Relaxed structures: ScPb2NbO6

In ScPb2NbO6, every Pb atom was replaced by Ge, Sn or Ba. Each began in the structure of ScPb2NbO6, and the atoms and the lattice relaxed within its symmetry.

ScGe2NbO6 (Amm2), relaxed in PBE (VASP):
{"group": "Amm2", "cell": {"a": 7.926, "b": 5.883, "c": 6.02}, "sites": [["Ge", "4c", 0.298, 0, 0.9024], ["Nb", "2a", 0, 0, 0.499], ["O", "4c", 0.2456, 0, 0.5883], ["O", "4d", 0, 0.2419, 0.3098], ["O", "4e", 0.5, 0.2123, 0.81], ["Sc", "2b", 0.5, 0, 0.4941]]}

ScBa2NbO6 (Amm2), held on the lattice of ScPb2NbO6, relaxed in PBE (VASP):
{"group": "Amm2", "cell": {"a": 8.11, "b": 5.889, "c": 6.023}, "sites": [["Ba", "4c", 0.2694, 0, 0.0108], ["Nb", "2a", 0, 0, 0.4866], ["O", "4c", 0.2344, 0, 0.54], ["O", "4d", 0, 0.2428, 0.2796], ["O", "4e", 0.5, 0.248, 0.2727], ["Sc", "2b", 0.5, 0, 0.5211]]}
